Computed properties of InAl3P2SbAs (Amm2)

This crystal was modelled from InAl3P2As2 (Amm2; itself made from AlAs by substitution) by replacing 50% of the As by Sb in an ordered pattern.

Method
We optimised the atoms and lattice with plane-wave HSE06 in our DFT code, keeping the symmetry. For comparison we relaxed it with r2SCAN (our DFT code) and r2SCAN+SOC (our DFT code).

Computing times, on virtual CPUs of a shared AMD EPYC server
Method | k-points | One run
HSE06 (our DFT code) | 6×4×4 | 94 s on 2 CPUs
r2SCAN (our DFT code) | 6×4×4 | 1.7 min on 1 CPU
MS0 (VASP) | 6×4×4 | not given
r2SCAN+SOC (our DFT code) | 6×4×4 | 74 s on 1 CPU
r2SCAN0 (VASP) | 4×3×3 | not given
One run is the wall time to compute the 8-atom cell from scratch, at fixed geometry with those k-points, plus any analysis of its bands, orbitals and charges, which differs between methods. Semilocal runs correct the energies, forces and stresses of r2SCAN0 (VASP) for a coarse k-mesh, and a single run's time leaves them out.

The formation energy's elemental references include orthorhombic P.

Structure
The crystal is orthorhombic (Amm2). Its primitive cell in extended XYZ format, in Å:
8
Lattice="4.0807 0 0 0 4.1202 5.7963 0 -4.1202 5.7963" pbc="T T T"
Al 0 -1.98 8.593
Al 2.04 0 0.035
Al 0 1.98 8.593
P 2.04 -2.159 7.303
P 2.04 2.159 7.303
Sb 0 0 4.228
As 0 0 10.129
In 2.04 0 5.982

In has 2 P at 2.53 and 2 Sb at 2.69 Å.

Properties
Band gap (eV): HSE06 gives 0.61, r2SCAN gives 0.33, r2SCAN+SOC gives 0.29
Formation energy (eV/atom): HSE06 gives −0.440, r2SCAN gives −0.450, r2SCAN+SOC gives −0.451
Volume per atom (Å³): HSE06 gives 24.36, r2SCAN gives 24.40, r2SCAN+SOC gives 24.40
Harmonic-mean electron mass (m_e): r2SCAN gives 0.289

r2SCAN0 typically makes a semiconductor's gap 0.7 eV too wide. The hybrid r2SCAN0 in the program VASP disagrees on the band gap, giving 1.42 eV. PBEsol in the program VASP disagrees on the formation energy, giving −0.285 eV/atom.

Stability
At 0 K, HSE06 finds no imaginary vibration at the zone centre. Its HSE06 energy of mixing from InAl3P2As2 and InAl3P2Sb2 in the Amm2 structure is +32 meV/atom.